Relaxed structures: Mg12Nd

One point defect at a time was put into Mg12Nd: Mg vacancy (14-fold site); Nd-on-Mg antisite (12-fold site); H interstitial. The perfect cell has 26 atoms. Its lattice was held, and the atoms relaxed.

Mg12Nd (C2/m), spin-polarized, relaxed in PBEsol (VASP):
{"group": "C2/m", "cell": {"a": 11.826, "b": 10.24, "c": 5.916, "beta": 120.02}, "sites": [["Mg", "4e", 0.25, 0.25, 0], ["Mg", "4f", 0.25, 0.25, 0.5], ["Mg", "4g", 0, 0.3517, 0], ["Mg", "4h", 0, 0.2134, 0.5], ["Mg", "4i", 0.1482, 0.5, 0.6482], ["Mg", "4i", 0.2127, 0, 0.7129], ["Nd", "2a", 0, 0, 0]]}

Mg12Nd (C2/m), spin-polarized, relaxed in r2SCAN (VASP):
{"group": "C2/m", "cell": {"a": 11.86, "b": 10.285, "c": 5.906, "beta": 119.86}, "sites": [["Mg", "4e", 0.25, 0.25, 0], ["Mg", "4f", 0.25, 0.25, 0.5], ["Mg", "4g", 0, 0.3529, 0], ["Mg", "4h", 0, 0.2149, 0.5], ["Mg", "4i", 0.1472, 0.5, 0.6468], ["Mg", "4i", 0.2145, 0, 0.7146], ["Nd", "2a", 0, 0, 0]]}

A neutral H interstitial in Mg12Nd (C2/m), 26-atom cell, spin-polarized, relaxed in PBEsol (VASP):
27
Lattice="5.12 5.12 -2.958 -5.12 5.12 2.958 5.12 5.12 8.8739" pbc="T T T"
Nd 5.119 5.12 -2.93
Mg 2.963 5.12 -0.056
Mg 5.135 7.287 -0.059
Mg 2.61 7.639 1.482
H 0.019 10.24 2.359
Mg -1.523 5.12 2.944
Mg 0.015 8.073 2.899
Mg 2.183 10.24 2.902
Mg 1.529 5.12 2.96
Nd 5.117 5.12 3.036
Mg 5.127 8.713 2.96
Mg -2.51 7.721 4.44
Mg 2.542 7.708 4.438
Mg 7.668 7.679 4.442
Mg 2.542 12.772 4.438
Mg 2.92 5.12 5.912
Mg 0.007 6.647 5.918
Mg 5.104 7.313 5.917
Mg 3.592 10.24 5.933
Mg 6.641 10.24 5.919
Mg 2.548 7.681 7.4
Mg 7.657 7.668 7.401
Mg 7.657 12.812 7.401
Mg -0.016 8.047 8.875
Mg 5.111 8.716 8.877
Mg 2.172 10.24 8.875
Mg 5.111 11.764 8.877
